Relaxed structures: In7N6As

One point defect at a time was put into In7N6As: N vacancy (site 3 of 6); In vacancy (site 1 of 7); In vacancy (site 5 of 7). The perfect cell has 28 atoms. Its lattice was held, and the atoms relaxed.

In7N6As (P1), relaxed in r2SCAN:
28
Lattice="0 -7.2213 0 7.9205 -1.8053 0.0254 -3.3086 3.6107 8.3139" pbc="T T T"
N 3.966 -7.221 0.875
N 3.966 -3.611 0.875
In 2.761 -5.416 1.139
In 2.761 -1.805 1.139
As -0.777 -3.61 2.076
As -0.777 0.001 2.076
In 5.382 -7.22 2.495
In 5.382 -3.61 2.495
N 2.279 -5.416 3.308
N 2.279 -1.805 3.308
In 1.138 -3.611 3.777
In 1.138 0 3.777
N 4.984 -3.61 4.62
N 4.984 0 4.62
In 3.791 -5.416 4.874
In 3.791 -1.805 4.874
N 0.128 -3.611 5.693
N 0.128 0 5.693
In -1.106 -1.806 5.835
In -1.106 1.805 5.835
N 2.873 -5.416 6.843
N 2.873 -1.805 6.843
In 1.68 -3.611 7.24
In 1.68 0 7.24
N -2.003 -1.806 7.822
N -2.003 1.805 7.822
In 4.708 -5.417 8.014
In 4.708 -1.806 8.014

In7N6As (P1), relaxed in PBEsol:
28
Lattice="0 -7.1663 0 7.9335 -1.7916 0.018 -3.3217 3.5831 8.2946" pbc="T T T"
N 3.973 -7.166 0.866
N 3.973 -3.583 0.866
In 2.761 -5.375 1.133
In 2.761 -1.792 1.133
As -0.774 -3.582 2.071
As -0.774 0.001 2.071
In 5.379 -7.165 2.484
In 5.379 -3.582 2.484
N 2.281 -5.375 3.295
N 2.281 -1.792 3.295
In 1.137 -3.583 3.772
In 1.137 0 3.772
N 4.993 -3.583 4.605
N 4.993 0 4.605
In 3.791 -5.374 4.858
In 3.791 -1.791 4.858
N 0.125 -3.583 5.68
N 0.125 0 5.68
In -1.114 -1.792 5.819
In -1.114 1.791 5.819
N 2.871 -5.375 6.821
N 2.871 -1.792 6.821
In 1.676 -3.583 7.22
In 1.676 0 7.22
N -2.013 -1.792 7.801
N -2.013 1.791 7.801
In 4.705 -5.375 7.983
In 4.705 -1.792 7.983

In7N6As (P1), relaxed in r2SCAN+D4:
28
Lattice="0 -7.2033 0 7.8921 -1.8008 0.0277 -3.2942 3.6017 8.2913" pbc="T T T"
N 3.949 -7.203 0.874
N 3.949 -3.602 0.874
In 2.749 -5.403 1.136
In 2.749 -1.801 1.136
As -0.773 -3.601 2.071
As -0.773 0.001 2.071
In 5.361 -7.202 2.49
In 5.361 -3.601 2.49
N 2.276 -5.403 3.299
N 2.276 -1.801 3.299
In 1.138 -3.602 3.767
In 1.138 0 3.767
N 4.968 -3.601 4.611
N 4.968 0 4.611
In 3.78 -5.402 4.865
In 3.78 -1.801 4.865
N 0.13 -3.602 5.678
N 0.13 0 5.678
In -1.099 -1.801 5.817
In -1.099 1.801 5.817
N 2.862 -5.403 6.827
N 2.862 -1.801 6.827
In 1.675 -3.602 7.224
In 1.675 0 7.224
N -1.994 -1.801 7.799
N -1.994 1.8 7.799
In 4.693 -5.403 7.994
In 4.693 -1.801 7.994

A neutral N vacancy (site 3 of 6) in In7N6As (P1), 28-atom cell, relaxed in r2SCAN:
27
Lattice="0 -7.2213 0 7.9205 -1.8053 0.0254 -3.3086 3.6107 8.3139" pbc="T T T"
N 3.938 -7.216 0.913
N 3.944 -3.617 0.896
In 2.734 -1.807 1.149
In 2.735 -5.414 1.195
As -0.738 0.004 1.927
As -0.762 -3.616 2.103
In 5.401 -7.243 2.488
In 5.405 -3.589 2.478
N 2.267 -1.805 3.315
N 2.327 -5.418 3.414
In 1.135 0.004 3.743
In 1.16 -3.616 3.809
N 5.006 -3.579 4.588
N 5.011 -0.034 4.597
In 3.784 -1.804 4.875
In 3.868 -5.419 4.98
N 0.115 -3.612 5.707
N 0.131 -0.001 5.658
In -1.115 -1.792 5.834
In -1.105 1.791 5.836
N 2.85 -1.808 6.858
In 1.615 -3.578 7.279
In 1.629 -0.011 7.253
In 4.68 -5.414 7.805
N -1.985 -1.793 7.833
N -2.002 1.79 7.817
In 4.703 -1.809 8.03

A neutral N vacancy (site 3 of 6) in In7N6As (P1), 28-atom cell, relaxed in PBEsol:
27
Lattice="0 -7.1663 0 7.9335 -1.7916 0.018 -3.3217 3.5831 8.2946" pbc="T T T"
N 3.95 -7.163 0.899
N 3.951 -3.586 0.88
In 2.732 -1.79 1.141
In 2.737 -5.375 1.18
As -0.74 0.003 1.933
As -0.758 -3.589 2.095
In 5.395 -7.186 2.48
In 5.397 -3.565 2.468
N 2.271 -1.791 3.301
N 2.328 -5.377 3.393
In 1.134 0.005 3.741
In 1.158 -3.588 3.802
N 5.016 -3.558 4.577
N 5.018 -0.029 4.585
In 3.787 -1.792 4.859
In 3.857 -5.378 4.961
N 0.129 0.001 5.65
N 0.12 -3.586 5.697
In -1.118 -1.781 5.824
In -1.113 1.78 5.824
N 2.853 -1.794 6.835
In 1.641 -0.003 7.229
In 1.632 -3.563 7.256
In 4.657 -5.371 7.782
N -2.003 -1.785 7.811
N -2.02 1.784 7.796
In 4.701 -1.795 7.996

A neutral N vacancy (site 3 of 6) in In7N6As (P1), 28-atom cell, relaxed in r2SCAN+D4:
27
Lattice="0 -7.2033 0 7.8921 -1.8008 0.0277 -3.2942 3.6017 8.2913" pbc="T T T"
N 3.924 -7.199 0.909
N 3.928 -3.607 0.891
In 2.721 -1.801 1.145
In 2.723 -5.402 1.189
As -0.737 0.004 1.924
As -0.758 -3.607 2.1
In 5.38 -7.225 2.484
In 5.383 -3.581 2.474
N 2.264 -1.801 3.306
N 2.323 -5.405 3.402
In 1.133 0.004 3.731
In 1.159 -3.607 3.799
N 4.99 -3.571 4.582
N 4.994 -0.032 4.59
In 3.773 -1.8 4.866
In 3.853 -5.405 4.971
N 0.135 0 5.644
N 0.121 -3.604 5.694
In -1.105 -1.788 5.818
In -1.098 1.787 5.82
N 2.84 -1.804 6.843
In 1.631 -0.006 7.235
In 1.62 -3.577 7.261
In 4.656 -5.4 7.786
N -1.978 -1.79 7.81
N -1.996 1.788 7.794
In 4.688 -1.805 8.011

A neutral In vacancy (site 1 of 7) in In7N6As (P1), 28-atom cell, relaxed in r2SCAN:
27
Lattice="0 -7.2213 0 7.9205 -1.8053 0.0254 -3.3086 3.6107 8.3139" pbc="T T T"
N 3.915 -3.578 0.932
N 4.022 -7.256 0.962
In 2.716 -1.761 1.21
In 2.826 -5.457 1.264
As 6.977 -5.413 2.211
In 5.568 -7.605 2.538
In 5.504 -3.259 2.529
N 2.183 -5.442 3.406
N 2.139 -1.765 3.362
In 1.056 -3.612 3.818
In 0.954 0.015 3.801
N 4.954 -3.589 4.662
N 4.968 -0.026 4.651
In 3.84 -5.427 4.896
In 3.727 -1.794 4.916
N 0.128 -3.629 5.795
N 0.039 0.018 5.798
In -1.186 -1.849 5.946
In -1.201 1.849 5.934
N 2.856 -1.796 6.908
N 3.14 -5.418 7.05
In 1.707 -3.622 7.326
In 1.676 0.012 7.317
N -2.151 -2.014 7.943
N -2.191 2.016 7.92
In 4.639 -1.816 8.149
As -3.293 -3.607 8.31

A neutral In vacancy (site 1 of 7) in In7N6As (P1), 28-atom cell, relaxed in PBEsol:
27
Lattice="0 -7.1663 0 7.9335 -1.7916 0.018 -3.3217 3.5831 8.2946" pbc="T T T"
As 0.01 -7.162 0.009
N 3.93 -3.55 0.924
N 4.031 -7.2 0.957
In 2.72 -1.75 1.204
In 2.828 -5.412 1.258
As 6.991 -5.372 2.201
In 5.577 -7.545 2.524
In 5.512 -3.236 2.514
N 2.139 -1.751 3.347
N 2.183 -5.401 3.392
In 1.052 -3.584 3.812
In 0.945 0.015 3.786
N 4.963 -3.561 4.642
N 4.976 -0.026 4.631
In 3.836 -5.386 4.88
In 3.726 -1.78 4.897
N 0.122 -3.601 5.783
N 0.035 0.017 5.779
In -1.196 -1.834 5.933
In -1.211 1.834 5.92
N 2.855 -1.783 6.884
N 3.132 -5.377 7.027
In 1.703 -3.597 7.306
In 1.672 0.014 7.292
N -2.161 -1.992 7.928
N -2.201 1.995 7.904
In 4.639 -1.802 8.123

A neutral In vacancy (site 1 of 7) in In7N6As (P1), 28-atom cell, relaxed in r2SCAN+D4:
27
Lattice="0 -7.2033 0 7.8921 -1.8008 0.0277 -3.2942 3.6017 8.2913" pbc="T T T"
As 0.015 -7.199 0.001
N 3.903 -3.568 0.931
N 4.012 -7.239 0.963
In 2.705 -1.756 1.209
In 2.817 -5.444 1.263
As 6.955 -5.399 2.207
In 5.558 -7.589 2.533
In 5.489 -3.251 2.524
N 2.174 -5.431 3.397
N 2.128 -1.757 3.353
In 1.055 -3.603 3.809
In 0.931 0.016 3.778
N 4.953 -0.026 4.64
N 4.937 -3.58 4.652
In 3.825 -5.416 4.883
In 3.712 -1.787 4.902
N 0.131 -3.62 5.782
N 0.04 0.018 5.784
In -1.179 -1.845 5.93
In -1.194 1.845 5.919
N 2.849 -1.791 6.891
N 3.13 -5.405 7.034
In 1.706 -3.614 7.309
In 1.672 0.013 7.297
N -2.14 -2.009 7.925
N -2.181 2.012 7.901
In 4.629 -1.811 8.128

A neutral In vacancy (site 5 of 7) in In7N6As (P1), 28-atom cell, relaxed in r2SCAN:
27
Lattice="0 -7.2213 0 7.9205 -1.8053 0.0254 -3.3086 3.6107 8.3139" pbc="T T T"
N 4.003 -3.554 0.598
N 4.104 -7.145 0.761
In 2.944 -1.778 1.042
In 2.924 -5.303 1.081
As 6.984 -4.841 2.062
As 6.917 -2.299 2.078
In 5.443 -7.135 2.407
N 2.251 -5.35 3.206
N 2.376 -1.731 3.198
In 1.137 -3.494 3.619
In 1.127 0.02 3.588
N 5.081 0.081 4.5
In 3.877 -5.302 4.731
N 5.082 -3.561 4.712
In 3.931 -1.787 4.726
N 0.18 0.06 5.549
N 0.209 -3.53 5.603
In -1.057 -1.74 5.839
In -1.024 1.88 5.771
N 2.982 -5.356 6.737
N 3.001 -1.727 6.722
In 1.807 -3.534 7.099
In 1.775 0.062 7.085
N -1.91 1.888 7.754
N -1.998 -1.753 7.89
In -3.177 -3.58 8.005
In -3.153 0.103 7.983

A neutral In vacancy (site 5 of 7) in In7N6As (P1), 28-atom cell, relaxed in PBEsol:
27
Lattice="0 -7.1663 0 7.9335 -1.7916 0.018 -3.3217 3.5831 8.2946" pbc="T T T"
N 4.048 -3.521 0.613
N 4.108 -7.09 0.751
In 2.946 -1.766 1.037
In 2.934 -5.257 1.075
As 6.988 -4.818 2.053
As 6.902 -2.287 2.078
In 5.45 -7.084 2.392
N 2.253 -5.311 3.192
N 2.372 -1.719 3.184
In 1.13 -3.471 3.61
In 1.118 0.022 3.573
N 5.084 0.081 4.486
In 3.881 -5.257 4.711
N 5.106 -3.53 4.654
In 3.929 -1.773 4.708
N 0.176 0.061 5.536
N 0.202 -3.503 5.59
In -1.068 -1.726 5.82
In -1.04 1.867 5.758
N 2.989 -5.311 6.716
N 3.002 -1.716 6.698
In 1.8 -3.508 7.08
In 1.774 0.065 7.065
N -1.922 1.872 7.742
N -2.003 -1.738 7.869
In -3.193 -3.551 8.001
In -3.171 0.099 7.968

A neutral In vacancy (site 5 of 7) in In7N6As (P1), 28-atom cell, relaxed in r2SCAN+D4:
27
Lattice="0 -7.2033 0 7.8921 -1.8008 0.0277 -3.2942 3.6017 8.2913" pbc="T T T"
N 4.001 -3.544 0.605
N 4.089 -7.127 0.758
In 2.934 -1.775 1.041
In 2.917 -5.289 1.08
As 6.947 -4.828 2.063
As 6.89 -2.29 2.078
In 5.424 -7.124 2.401
N 2.239 -5.338 3.195
N 2.368 -1.728 3.189
In 1.13 -3.486 3.608
In 1.122 0.019 3.578
N 5.065 0.081 4.491
In 3.865 -5.288 4.716
N 5.072 -3.553 4.688
In 3.919 -1.784 4.714
N 0.181 0.06 5.537
N 0.209 -3.521 5.59
In -1.051 -1.735 5.824
In -1.02 1.876 5.756
N 2.976 -5.342 6.717
N 2.994 -1.724 6.704
In 1.804 -3.527 7.08
In 1.773 0.063 7.067
N -1.901 1.883 7.737
N -1.988 -1.746 7.87
In -3.163 -3.57 7.986
In -3.142 0.103 7.967
